Relaxed structures: ZrMoN2

Biaxial strain was applied to ZrMoN2 in the (0001) plane. Positive strain is tensile. Indices refer to the conventional cell of the ordered crystal (R-3m). On the cubic axes of the simpler crystal in which Zr and Mo aren't told apart, (0001) is of the type {111}. The atoms and the rest of the lattice relaxed, so that the only stress is the imposed one.

ZrMoN2 (R-3m), -1.5% biaxial strain in the (0001) plane, relaxed in PBEsol (VASP):
{"group": "R-3m", "cell": {"a": 3.117, "c": 15.189}, "sites": [["Mo", "3b", 0, 0, 0.5], ["N", "6c", 0, 0, 0.2481], ["Zr", "3a", 0, 0, 0]]}

ZrMoN2 (R-3m), -0.75% biaxial strain in the (0001) plane, relaxed in PBEsol (VASP):
{"group": "R-3m", "cell": {"a": 3.14, "c": 15.037}, "sites": [["Mo", "3b", 0, 0, 0.5], ["N", "6c", 0, 0, 0.2484], ["Zr", "3a", 0, 0, 0]]}

ZrMoN2 (R-3m), +0.75% biaxial strain in the (0001) plane, relaxed in PBEsol (VASP):
{"group": "R-3m", "cell": {"a": 3.188, "c": 14.787}, "sites": [["Mo", "3b", 0, 0, 0.5], ["N", "6c", 0, 0, 0.2485], ["Zr", "3a", 0, 0, 0]]}

ZrMoN2 (R-3m), +1.5% biaxial strain in the (0001) plane, relaxed in PBEsol (VASP):
{"group": "R-3m", "cell": {"a": 3.212, "c": 14.663}, "sites": [["Mo", "3b", 0, 0, 0.5], ["N", "6c", 0, 0, 0.2486], ["Zr", "3a", 0, 0, 0]]}

ZrMoN2 (R-3m), +1.5% biaxial strain in the (0001) plane, other dimensions held, relaxed in PBEsol (VASP):
{"group": "R-3m", "cell": {"a": 3.212, "c": 14.91}, "sites": [["Mo", "3b", 0, 0, 0.5], ["N", "6c", 0, 0, 0.2487], ["Zr", "3a", 0, 0, 0]]}
